Relaxed structures: NbCo4Ti5

Hydrostatic pressure was applied to NbCo4Ti5. The atoms and the lattice relaxed at each pressure.

NbCo4Ti5 (P4/mmm), spin-polarized, relaxed in r2SCAN (VASP):
{"group": "P4/mmm", "cell": {"a": 2.982, "c": 15.95}, "sites": [["Co", "2g", 0, 0, 0.2178], ["Co", "2g", 0, 0, 0.4064], ["Nb", "1a", 0, 0, 0], ["Ti", "1d", 0.5, 0.5, 0.5], ["Ti", "2h", 0.5, 0.5, 0.1245], ["Ti", "2h", 0.5, 0.5, 0.3123]]}

NbCo4Ti5 (P4/mmm), spin-polarized, relaxed in PBEsol (VASP):
{"group": "P4/mmm", "cell": {"a": 2.972, "c": 15.207}, "sites": [["Co", "2g", 0, 0, 0.2193], ["Co", "2g", 0, 0, 0.4059], ["Nb", "1a", 0, 0, 0], ["Ti", "1d", 0.5, 0.5, 0.5], ["Ti", "2h", 0.5, 0.5, 0.1232], ["Ti", "2h", 0.5, 0.5, 0.3123]]}

NbCo4Ti5 (P4/mmm), at 3 GPa, spin-polarized, relaxed in r2SCAN (VASP):
{"group": "P4/mmm", "cell": {"a": 2.966, "c": 15.828}, "sites": [["Co", "2g", 0, 0, 0.2174], ["Co", "2g", 0, 0, 0.4061], ["Nb", "1a", 0, 0, 0], ["Ti", "1d", 0.5, 0.5, 0.5], ["Ti", "2h", 0.5, 0.5, 0.124], ["Ti", "2h", 0.5, 0.5, 0.3121]]}

NbCo4Ti5 (P4/mmm), at 3 GPa, spin-polarized, relaxed in PBEsol (VASP):
{"group": "P4/mmm", "cell": {"a": 2.958, "c": 15.103}, "sites": [["Co", "2g", 0, 0, 0.2187], ["Co", "2g", 0, 0, 0.4057], ["Nb", "1a", 0, 0, 0], ["Ti", "1d", 0.5, 0.5, 0.5], ["Ti", "2h", 0.5, 0.5, 0.1227], ["Ti", "2h", 0.5, 0.5, 0.3121]]}

NbCo4Ti5 (P4/mmm), at 6 GPa, spin-polarized, relaxed in r2SCAN (VASP):
{"group": "P4/mmm", "cell": {"a": 2.951, "c": 15.713}, "sites": [["Co", "2g", 0, 0, 0.217], ["Co", "2g", 0, 0, 0.4059], ["Nb", "1a", 0, 0, 0], ["Ti", "1d", 0.5, 0.5, 0.5], ["Ti", "2h", 0.5, 0.5, 0.1235], ["Ti", "2h", 0.5, 0.5, 0.3118]]}

NbCo4Ti5 (P4/mmm), at 6 GPa, spin-polarized, relaxed in PBEsol (VASP):
{"group": "P4/mmm", "cell": {"a": 2.949, "c": 14.964}, "sites": [["Co", "2g", 0, 0, 0.2184], ["Co", "2g", 0, 0, 0.4057], ["Nb", "1a", 0, 0, 0], ["Ti", "1d", 0.5, 0.5, 0.5], ["Ti", "2h", 0.5, 0.5, 0.1219], ["Ti", "2h", 0.5, 0.5, 0.3117]]}

NbCo4Ti5 (P4/mmm), at 9 GPa, spin-polarized, relaxed in r2SCAN (VASP):
{"group": "P4/mmm", "cell": {"a": 2.937, "c": 15.608}, "sites": [["Co", "2g", 0, 0, 0.2167], ["Co", "2g", 0, 0, 0.4057], ["Nb", "1a", 0, 0, 0], ["Ti", "1d", 0.5, 0.5, 0.5], ["Ti", "2h", 0.5, 0.5, 0.1231], ["Ti", "2h", 0.5, 0.5, 0.3116]]}

NbCo4Ti5 (P4/mmm), at 9 GPa, spin-polarized, relaxed in PBEsol (VASP):
{"group": "P4/mmm", "cell": {"a": 2.938, "c": 14.858}, "sites": [["Co", "2g", 0, 0, 0.218], ["Co", "2g", 0, 0, 0.4056], ["Nb", "1a", 0, 0, 0], ["Ti", "1d", 0.5, 0.5, 0.5], ["Ti", "2h", 0.5, 0.5, 0.1213], ["Ti", "2h", 0.5, 0.5, 0.3114]]}
